Relaxed structures: MoVN2

In MoVN2 at 2.5 GPa, every V atom was replaced by Ti or W. Each began in the structure of MoVN2, and the atoms and the lattice relaxed at 2.5 GPa within its symmetry.

MoTiN2 (P4/mmm), at 2.5 GPa, relaxed in PBEsol (Quantum ESPRESSO):
{"group": "P4/mmm", "cell": {"a": 2.993, "c": 4.25}, "sites": [["Mo", "1c", 0.5, 0.5, 0], ["N", "1a", 0, 0, 0], ["N", "1d", 0.5, 0.5, 0.5], ["Ti", "1b", 0, 0, 0.5]]}

MoWN2 (P4/mmm), at 2.5 GPa, relaxed in PBEsol (Quantum ESPRESSO):
{"group": "P4/mmm", "cell": {"a": 3.035, "c": 4.296}, "sites": [["Mo", "1c", 0.5, 0.5, 0], ["N", "1a", 0, 0, 0], ["N", "1d", 0.5, 0.5, 0.5], ["W", "1b", 0, 0, 0.5]]}
